Relaxed structures: NaSr2TlCl6

In NaSr2TlCl6, one Sr atom in 8 (site 2 of 2) was replaced by Sc, Ag or Ba. All runs used one cell of 40 atoms, in which the atoms and the lattice relaxed.

Sc substituting for Sr (site 2 of 2) in NaSr2TlCl6 (R3), 1 in 8, spin-polarized, relaxed in PBEsol:
{"group": "R3", "cell": {"a": 14.645, "c": 19.367}, "sites": [["Cl", "9b", 0.0098, 0.7038, 0.4376], ["Cl", "9b", 0.0113, 0.3366, 0.9349], ["Cl", "9b", 0.0114, 0.8331, 0.9381], ["Cl", "9b", 0.0174, 0.1513, 0.0997], ["Cl", "9b", 0.0201, 0.2083, 0.4323], ["Cl", "9b", 0.0214, 0.8681, 0.6154], ["Cl", "9b", 0.1632, 0.6774, 0.9346], ["Cl", "9b", 0.165, 0.0418, 0.7668], ["Na", "3a", 0, 0, 0.0001], ["Na", "9b", 0.1671, 0.8242, 0.3325], ["Sc", "3a", 0, 0, 0.6962], ["Sr", "3a", 0, 0, 0.2022], ["Sr", "9b", 0.1646, 0.3344, 0.0268], ["Sr", "9b", 0.1674, 0.3362, 0.5358], ["Tl", "3a", 0, 0, 0.4905], ["Tl", "9b", 0.0087, 0.5032, 0.4819]]}

Sc substituting for Sr (site 2 of 2) in NaSr2TlCl6 (R3), 1 in 8, spin-polarized, relaxed in r2SCAN (second run):
{"group": "R3", "cell": {"a": 14.857, "c": 19.301}, "sites": [["Cl", "9b", 0.0088, 0.7059, 0.4395], ["Cl", "9b", 0.0122, 0.3385, 0.9348], ["Cl", "9b", 0.0143, 0.8371, 0.9372], ["Cl", "9b", 0.018, 0.1512, 0.0996], ["Cl", "9b", 0.0193, 0.2075, 0.4345], ["Cl", "9b", 0.0254, 0.8574, 0.6208], ["Cl", "9b", 0.1626, 0.6776, 0.9337], ["Cl", "9b", 0.1647, 0.043, 0.7627], ["Na", "3a", 0, 0, 0.0003], ["Na", "9b", 0.1636, 0.8265, 0.3331], ["Sc", "3a", 0, 0, 0.6878], ["Sr", "3a", 0, 0, 0.2033], ["Sr", "9b", 0.1645, 0.3353, 0.0272], ["Sr", "9b", 0.1685, 0.3414, 0.5362], ["Tl", "3a", 0, 0, 0.5022], ["Tl", "9b", 0.0096, 0.5056, 0.4756]]}

Ag substituting for Sr (site 2 of 2) in NaSr2TlCl6 (R3), 1 in 8, spin-polarized, relaxed in r2SCAN:
{"group": "R3", "cell": {"a": 14.792, "c": 19.485}, "sites": [["Ag", "3a", 0, 0, 0.6942], ["Cl", "9b", 0.0098, 0.7029, 0.4378], ["Cl", "9b", 0.011, 0.3366, 0.9354], ["Cl", "9b", 0.0124, 0.8355, 0.9382], ["Cl", "9b", 0.018, 0.1516, 0.1001], ["Cl", "9b", 0.018, 0.8603, 0.6139], ["Cl", "9b", 0.02, 0.2084, 0.4331], ["Cl", "9b", 0.1622, 0.6757, 0.9353], ["Cl", "9b", 0.1667, 0.0393, 0.7656], ["Na", "3a", 0, 0, 0.001], ["Na", "9b", 0.168, 0.8249, 0.333], ["Sr", "3a", 0, 0, 0.2032], ["Sr", "9b", 0.1651, 0.3349, 0.0269], ["Sr", "9b", 0.1684, 0.3376, 0.5364], ["Tl", "3a", 0, 0, 0.4942], ["Tl", "9b", 0.0095, 0.5033, 0.4797]]}

Ag substituting for Sr (site 2 of 2) in NaSr2TlCl6 (R3), 1 in 8, spin-polarized, relaxed in PBEsol:
{"group": "R3", "cell": {"a": 14.646, "c": 19.296}, "sites": [["Ag", "3a", 0, 0, 0.6946], ["Cl", "9b", 0.0112, 0.701, 0.4371], ["Cl", "9b", 0.012, 0.3361, 0.9351], ["Cl", "9b", 0.014, 0.8349, 0.9376], ["Cl", "9b", 0.0171, 0.1512, 0.0999], ["Cl", "9b", 0.0195, 0.8623, 0.6135], ["Cl", "9b", 0.021, 0.2072, 0.4328], ["Cl", "9b", 0.1628, 0.6773, 0.9346], ["Cl", "9b", 0.1659, 0.0362, 0.7657], ["Na", "3a", 0, 0, 0.9995], ["Na", "9b", 0.169, 0.824, 0.3322], ["Sr", "3a", 0, 0, 0.203], ["Sr", "9b", 0.1655, 0.3355, 0.0279], ["Sr", "9b", 0.1686, 0.3381, 0.5359], ["Tl", "3a", 0, 0, 0.4965], ["Tl", "9b", 0.0085, 0.5021, 0.4827]]}

Ba substituting for Sr (site 2 of 2) in NaSr2TlCl6 (R3), 1 in 8, relaxed in r2SCAN:
{"group": "R3", "cell": {"a": 15.032, "c": 19.65}, "sites": [["Ba", "3a", 0, 0, 0.6963], ["Cl", "9b", 0.0034, 0.3474, 0.6059], ["Cl", "9b", 0.0089, 0.8306, 0.9374], ["Cl", "9b", 0.0115, 0.2007, 0.435], ["Cl", "9b", 0.0187, 0.7048, 0.4323], ["Cl", "9b", 0.0273, 0.1529, 0.1016], ["Cl", "9b", 0.1652, 0.1592, 0.6008], ["Cl", "9b", 0.1707, 0.6778, 0.9401], ["Cl", "9b", 0.1756, 0.4756, 0.4345], ["Na", "3a", 0, 0, 0.0002], ["Na", "9b", 0.0047, 0.4994, 0.0001], ["Sr", "3a", 0, 0, 0.2033], ["Sr", "9b", 0.002, 0.5006, 0.2028], ["Sr", "9b", 0.1644, 0.8311, 0.0283], ["Tl", "3a", 0, 0, 0.4834], ["Tl", "9b", 0.169, 0.8293, 0.8195]]}

Ba substituting for Sr (site 2 of 2) in NaSr2TlCl6 (R3), 1 in 8, relaxed in PBEsol:
{"group": "R3", "cell": {"a": 14.886, "c": 19.46}, "sites": [["Ba", "3a", 0, 0, 0.6972], ["Cl", "9b", 0.0045, 0.3491, 0.6054], ["Cl", "9b", 0.0099, 0.8298, 0.937], ["Cl", "9b", 0.0123, 0.2001, 0.4347], ["Cl", "9b", 0.0181, 0.6481, 0.099], ["Cl", "9b", 0.0245, 0.152, 0.1014], ["Cl", "9b", 0.1626, 0.1575, 0.6002], ["Cl", "9b", 0.1715, 0.68, 0.9395], ["Cl", "9b", 0.1752, 0.4753, 0.4343], ["Na", "3a", 0, 0, 0.9992], ["Na", "9b", 0.0047, 0.4998, 0.999], ["Sr", "3a", 0, 0, 0.2029], ["Sr", "9b", 0.0002, 0.502, 0.696], ["Sr", "9b", 0.0021, 0.5009, 0.2026], ["Tl", "3a", 0, 0, 0.4857], ["Tl", "9b", 0.1685, 0.8302, 0.822]]}
